Relaxed structures: ZnSiAs2

Superlattices of ZnSiAs2 and ZnSiSb2 were built with (110) interfaces. Each has n planes of As and then n of Sb, and n was varied. Each stands free: its atoms and lattice relaxed, so the two kinds of layer share one in-plane lattice. The two pure crystals are given unstrained, in the same structure.

ZnSiSbAs (I212121), 1 + 1 superlattice, relaxed in HSE06 (VASP):
{"group": "I2_12_12_1", "cell": {"a": 5.82, "b": 5.883, "c": 11.447}, "sites": [["As", "4b", 0.25, 0.0186, 0], ["Sb", "4a", 0.245, 0.5, 0.25], ["Si", "4c", 0, 0.25, 0.1163], ["Zn", "4c", 0, 0.25, 0.6139]]}

ZnSiSbAs (I212121), 1 + 1 superlattice, relaxed in PBEsol (VASP):
{"group": "I2_12_12_1", "cell": {"a": 5.791, "b": 5.841, "c": 11.444}, "sites": [["As", "4b", 0.25, 0.0134, 0], ["Sb", "4a", 0.2498, 0.5, 0.75], ["Si", "4c", 0, 0.25, 0.1166], ["Zn", "4c", 0, 0.25, 0.6132]]}

ZnSiSbAs (I212121), 1 + 1 superlattice, relaxed in r2SCAN (VASP):
{"group": "I2_12_12_1", "cell": {"a": 5.811, "b": 5.867, "c": 11.464}, "sites": [["As", "4b", 0.25, 0.0156, 0], ["Sb", "4a", 0.248, 0.5, 0.25], ["Si", "4c", 0, 0.25, 0.1162], ["Zn", "4c", 0, 0.25, 0.6138]]}

ZnSiSbAs (Pc), 2 + 2 superlattice, relaxed in PBEsol (VASP):
{"group": "Pc", "cell": {"a": 7.02, "b": 8.25, "c": 7.018, "beta": 108.2}, "sites": [["As", "2a", 0.1301, 0.3797, 0.8838], ["As", "2a", 0.6187, 0.3901, 0.3657], ["Sb", "2a", 0.1242, 0.1294, 0.379], ["Sb", "2a", 0.6259, 0.1329, 0.8729], ["Si", "2a", 0.0097, 0.1397, 0.9951], ["Si", "2a", 0.4905, 0.3866, 0.0049], ["Zn", "2a", 0.5109, 0.1415, 0.4857], ["Zn", "2a", 0.99, 0.3882, 0.5131]]}

ZnSiSbAs (Pc), 2 + 2 superlattice, relaxed in r2SCAN (VASP):
{"group": "Pc", "cell": {"a": 7.043, "b": 8.276, "c": 7.037, "beta": 108.14}, "sites": [["As", "2a", 0.1315, 0.3781, 0.884], ["As", "2a", 0.6169, 0.3907, 0.3654], ["Sb", "2a", 0.1235, 0.1289, 0.3774], ["Sb", "2a", 0.6273, 0.1338, 0.8747], ["Si", "2a", 0.0102, 0.1397, 0.9945], ["Si", "2a", 0.4905, 0.3868, 0.0056], ["Zn", "2a", 0.5103, 0.1412, 0.4869], ["Zn", "2a", 0.9899, 0.389, 0.5114]]}

ZnSiSbAs (C2), 3 + 3 superlattice, relaxed in PBEsol (VASP):
{"group": "C2", "cell": {"a": 8.242, "b": 11.364, "c": 13.035, "beta": 108.26}, "sites": [["As", "4c", 0.0689, 0.5425, 0.6513], ["As", "4c", 0.0863, 0.0402, 0.6578], ["As", "4c", 0.2443, 0.2907, 0.5023], ["Sb", "4c", 0.0887, 0.2897, 0.177], ["Sb", "4c", 0.0902, 0.794, 0.179], ["Sb", "4c", 0.2497, 0.0416, 0.9978], ["Si", "2a", 0, 0.1727, 0], ["Si", "2b", 0, 0.4101, 0.5], ["Si", "4c", 0.1611, 0.9243, 0.8185], ["Si", "4c", 0.1749, 0.6596, 0.3471], ["Zn", "2a", 0, 0.6773, 0], ["Zn", "2b", 0, 0.9073, 0.5], ["Zn", "4c", 0.1558, 0.4278, 0.8178], ["Zn", "4c", 0.1719, 0.156, 0.348]]}

ZnSiSbAs (C2), 3 + 3 superlattice, relaxed in r2SCAN (VASP):
{"group": "C2", "cell": {"a": 8.269, "b": 11.388, "c": 13.084, "beta": 108.24}, "sites": [["As", "4c", 0.0676, 0.542, 0.6508], ["As", "4c", 0.0878, 0.04, 0.6585], ["As", "4c", 0.2433, 0.2901, 0.503], ["Sb", "4c", 0.0892, 0.2902, 0.1764], ["Sb", "4c", 0.0893, 0.7939, 0.1795], ["Sb", "4c", 0.2484, 0.0421, 0.997], ["Si", "2a", 0, 0.1732, 0], ["Si", "2b", 0, 0.4102, 0.5], ["Si", "4c", 0.161, 0.9247, 0.8183], ["Si", "4c", 0.1748, 0.6593, 0.3471], ["Zn", "2a", 0, 0.6773, 0], ["Zn", "2b", 0, 0.9071, 0.5], ["Zn", "4c", 0.1563, 0.4276, 0.8183], ["Zn", "4c", 0.1714, 0.1562, 0.3476]]}

ZnSiSb2 (I-42d), relaxed in HSE06 (VASP):
{"group": "I-42d", "cell": {"a": 6.075, "c": 11.937}, "sites": [["Sb", "8d", 0.2427, 0.75, 0.625], ["Si", "4b", 0, 0, 0.5], ["Zn", "4a", 0, 0, 0]]}

ZnSiSb2 (I-42d), relaxed in PBEsol (VASP):
{"group": "I-42d", "cell": {"a": 6.039, "c": 11.916}, "sites": [["Sb", "8d", 0.2475, 0.75, 0.625], ["Si", "4b", 0, 0, 0.5], ["Zn", "4a", 0, 0, 0]]}
